Magnetic moments of Y2NiGa8 (P4/mmm)

The starting structure is that of Ho2FeGa8 (P4/mmm), with Fe replaced by Ni, and Ho replaced by Y.

Method
VASP relaxed the atoms and the lattice in PBE, with PBE PAW potentials (Ni_pv, Ga_d, Y_sv), a 520 eV cutoff, Gaussian smearing of 0.1 eV and 6×6×3 k-points along the computed cell's own vectors. The spins are collinear and spin–orbit coupling is left out, so no moment has an orbital part. An atom's moment is the part within a sphere round it, so the atoms' moments needn't add up to the cell's.

Computing times, on virtual CPUs of a shared Intel Xeon server
Method | k-points | Work | Runs | Total CPU time
PBE (VASP) | 6×6×3 | 1 cell of 11 atoms, relaxed | 7 | 5.2 h
A total includes any relaxation, mostly from another method's geometry, and further runs for band edges, spin states, other properties or references, whose cells and meshes can differ.

The PBE formation energy is against the pure elements, each relaxed by the same method, and has no fitted corrections. In a test on known compounds, such values lay typically 0.05 eV per atom from measured enthalpies, and over 0.18 in one case of ten. It doesn't show whether the crystal is stable against other compounds.

Structure
The crystal is tetragonal, P4/mmm (No. 123), with a = 4.270 Å, c = 11.092 Å. These and the sites are of the conventional cell, and the computed one has 11 atoms.

Element | Site | Position | Spin moment in PBE (μB)
Ni | 1a | 0, 0, 0 | 0.00
Ga | 2e | 0, 1/2, 1/2 | 0.00
Ga | 2h | 1/2, 1/2, 0.3042 | 0.00
Ga | 4i | 0, 1/2, 0.1187 | 0.00
Y | 2g | 0, 0, 0.3061 | 0.00

Results
Net spin moment of the 11-atom cell: PBE gives 0.00 μB
Formation energy: PBE gives −0.492 eV/atom
Volume: PBE gives 18.38 Å³ per atom

In PBE the state given has no atom with a moment of 0.1 μB or more, and no gap or one of under 0.1 eV. Its spins started with sizes of 1.5 μB on Ni. The crystal was first relaxed from a start with parallel spins, and two other patterns of signs were then tried at that geometry. Both ended with much the same moments as the first. An order that wasn't tried may lie lower. The relaxation kept the symmetry of the atoms and their starting spins. Any distortions of under 0.02 Å were then averaged out.